Crystal record: BaPb2Ti3O9 (P3m1)

BaPb2Ti3O9 was derived from BaTiO3 (R3m) by replacing 66.7% of the Ba by Pb in an ordered pattern.

VASP relaxed the cell in PBE, with PBE PAW potentials (O, Ti_sv, Ba_sv, Pb_d), a 520 eV cutoff, Gaussian smearing of 0.02 eV. That geometry also served for the hybrid HSE06 (VASP). A copy was also relaxed with the machine-learned potential MACE-MPA-0.

Computing times, on virtual CPUs of a shared server
Method | k-points | One run
PBE (VASP) | 5×5×4 | 4.7 min on 1 CPU
HSE06 (VASP) | 3×3×2 | 7.1 min on 6 CPUs
MACE-MPA-0 | n/a | 2.1 s on 1 CPU
One run is the wall time to compute the 15-atom cell from scratch, at fixed geometry with those k-points, plus any analysis of its bands, orbitals and charges, which differs between methods.

A machine-learned potential finds that this structure, once disturbed, distorts and gains at least 16 meV per atom. The HSE06 k-mesh misses a band edge, which was reached by a step of 0.13 eV along the PBE bands. Spin-orbit coupling is left out of the properties listed below, though the crystal holds Pb. In PBE, the conduction edge lies off the points of symmetry and was only roughly located, which at times puts the electron mass 10% or more off.

The crystal is trigonal (P3m1). Its primitive cell in extended XYZ format, in Å:
15
Lattice="0 -4.915 -2.8377 0 0 5.6753 -7.0489 0 0" pbc="T T T"
O -2.477 -1.63 0
O -4.88 -3.282 2.838
O -0.162 -4.908 0
O -2.477 -4.1 1.426
O -4.88 -0.816 1.414
O -0.162 -2.461 -1.413
O -2.477 -4.1 -1.426
O -4.88 -0.816 4.261
O -0.162 -2.461 1.413
Ti -3.365 0 0
Ti -5.765 -1.638 2.838
Ti -1.131 -3.277 0
Pb -6.845 0 0
Pb -2.078 -1.638 2.838
Ba -4.691 -3.277 0

Method | Band gap (eV) | Formation energy (eV/atom) | Volume per atom (Å³) | Harmonic-mean electron mass (m_e)
PBE | 2.57 | −2.577 | 13.11 | 1.568
HSE06 | 3.83 | n/a | n/a | n/a
MACE-MPA-0 | n/a | −2.718 | 13.13 | n/a

In PBE the gap is indirect; the valence edge is mainly O p and Pb s; the conduction edge is mainly Ti d.

At 0 K, MACE-MPA-0 finds it unstable against strain.